Monoclinic Na6STeCl2 from first principles

Na6STeCl2 was built from Ag6STeI2 (C2; itself made from Ag3SI by substitution) by replacing I by Cl, then replacing Ag by Na.

PBE: plane-wave DFT (VASP), gave the structure
HSE06@PBE: hybrid DFT (GPAW), at the PBE geometry
PET-OMat-S: machine-learned potential, relaxed for itself

Computing times, on virtual CPUs of a shared server
Method | k-points | One run
PBE (VASP) | 5×5×3 | not given
HSE06@PBE (GPAW) | 3×3×2 | 1.9 min on 2 CPUs
PET-OMat-S | n/a | under 1 s on 1 CPU
One run is the wall time to compute the 10-atom cell from scratch, at fixed geometry with those k-points, plus any analysis of its bands, orbitals and charges, which differs between methods.

An atom moved by 0.9 Å as the cell relaxed, so its bonds may not be those that it was built with. A machine-learned potential finds that this structure, once disturbed, distorts and gains at least 12 meV per atom. Spin-orbit coupling is left out of the properties listed below, though the crystal holds Te. The formation energy's elemental references include the S8 molecule.

The crystal is monoclinic (C2). Its primitive cell in fractional coordinates:
a, b, c = 5.214, 5.214, 10.716 Å; α, β, γ = 87.12°, 87.12°, 86.46°
S 0.9961 0.0039 0.5
Na 0.0873 0.4921 0.5478
Na 0.9822 0.2589 0.2656
Na 0.5028 0.8243 0.1106
Na 0.1757 0.4972 0.8894
Na 0.7411 0.0178 0.7344
Na 0.5079 0.9127 0.4522
Te 0.9986 0.0014 0
Cl 0.472 0.4637 0.2975
Cl 0.5363 0.528 0.7025

Band gap (eV): PBE gives 2.08, HSE06@PBE gives 2.80
Formation energy (eV/atom): PBE gives −1.228, PET-OMat-S gives −1.284
Volume per atom (Å³): PBE gives 29.01, PET-OMat-S gives 29.04
Harmonic-mean electron mass (m_e): PBE gives 0.311
Harmonic-mean hole mass (m_e): PBE gives 1.32

In PBE the gap is indirect; the valence edge is mainly Te p; the conduction edge is mainly Na s and Te s.

At 0 K, PET-OMat-S finds it unstable, with imaginary vibration in a supercell of 40 atoms (down to 49i cm⁻¹).